Relaxed structures: InGa3Se2S2

In InGa3Se2S2, one Ga atom in 12 (next to 1 Ga and 3 S) was replaced by Si, Cd or Sn. All runs used one cell of 32 atoms, in which the atoms and the lattice relaxed.

InGa3Se2S2 (P3m1), relaxed in PBE+D3(BJ) (GPAW):
{"group": "P3m1", "cell": {"a": 3.755, "c": 15.902}, "sites": [["Ga", "1a", 0, 0, 0.3298], ["Ga", "1c", "2/3", "1/3", 0.6788], ["Ga", "1c", "2/3", "1/3", 0.8332], ["In", "1a", 0, 0, 0.1653], ["S", "1a", 0, 0, 0.8974], ["S", "1c", "2/3", "1/3", 0.0865], ["Se", "1a", 0, 0, 0.6035], ["Se", "1c", "2/3", "1/3", 0.4053]]}

Si substituting for Ga (next to 1 Ga and 3 S) in InGa3Se2S2 (P3m1), 1 in 12, spin-polarized, relaxed in PBE+D3(BJ) (GPAW):
{"group": "P3m1", "cell": {"a": 7.526, "c": 15.792}, "sites": [["Ga", "1a", 0, 0, 0.317], ["Ga", "1c", "2/3", "1/3", 0.6706], ["Ga", "3d", 0.1668, 0.3335, 0.6699], ["Ga", "3d", 0.5037, 0.0075, 0.3211], ["Ga", "3d", 0.5055, 0.011, 0.1659], ["In", "1c", "2/3", "1/3", 0.8367], ["In", "3d", 0.1666, 0.3333, 0.8355], ["S", "1a", 0, 0, 0.9145], ["S", "1c", "2/3", "1/3", 0.096], ["S", "3d", 0.0013, 0.5006, 0.9154], ["S", "3d", 0.1563, 0.3126, 0.1068], ["Se", "1a", 0, 0, 0.5943], ["Se", "1c", "2/3", "1/3", 0.402], ["Se", "3d", 0.1657, 0.3314, 0.3932], ["Se", "3d", 0.5002, 0.0004, 0.5944], ["Si", "1a", 0, 0, 0.1625]]}

Cd substituting for Ga (next to 1 Ga and 3 S) in InGa3Se2S2 (P3m1), 1 in 12, spin-polarized, relaxed in PBE+D3(BJ) (GPAW):
{"group": "P3m1", "cell": {"a": 7.583, "c": 15.7}, "sites": [["Cd", "1a", 0, 0, 0.1626], ["Ga", "1a", 0, 0, 0.3279], ["Ga", "1c", "2/3", "1/3", 0.6688], ["Ga", "3d", 0.0019, 0.501, 0.3214], ["Ga", "3d", 0.0079, 0.504, 0.1642], ["Ga", "3d", 0.1669, 0.3337, 0.6696], ["In", "1c", "2/3", "1/3", 0.8356], ["In", "3d", 0.1668, 0.3336, 0.8365], ["S", "1a", 0, 0, 0.9143], ["S", "1c", "2/3", "1/3", 0.1066], ["S", "3d", 0.1753, 0.3507, 0.0988], ["S", "3d", 0.5005, 0.0009, 0.9142], ["Se", "1a", 0, 0, 0.5946], ["Se", "1c", "2/3", "1/3", 0.3953], ["Se", "3d", 0.0003, 0.5002, 0.5939], ["Se", "3d", 0.1688, 0.3376, 0.3995]]}

Sn substituting for Ga (next to 1 Ga and 3 S) in InGa3Se2S2 (P3m1), 1 in 12, relaxed in PBE+D3(BJ) (GPAW):
{"group": "P3m1", "cell": {"a": 7.581, "c": 15.89}, "sites": [["Ga", "1a", 0, 0, 0.3303], ["Ga", "1c", "2/3", "1/3", 0.6697], ["Ga", "3d", 0.002, 0.501, 0.3226], ["Ga", "3d", 0.0027, 0.5013, 0.1676], ["Ga", "3d", 0.1666, 0.3333, 0.6702], ["In", "1c", "2/3", "1/3", 0.8341], ["In", "3d", 0.1667, 0.3334, 0.8351], ["S", "1a", 0, 0, 0.9133], ["S", "1c", "2/3", "1/3", 0.1055], ["S", "3d", 0.1815, 0.363, 0.0961], ["S", "3d", 0.5005, 0.0011, 0.9124], ["Se", "1a", 0, 0, 0.5956], ["Se", "1c", "2/3", "1/3", 0.3953], ["Se", "3d", 0.0002, 0.5001, 0.5955], ["Se", "3d", 0.1701, 0.3402, 0.4], ["Sn", "1a", 0, 0, 0.1577]]}
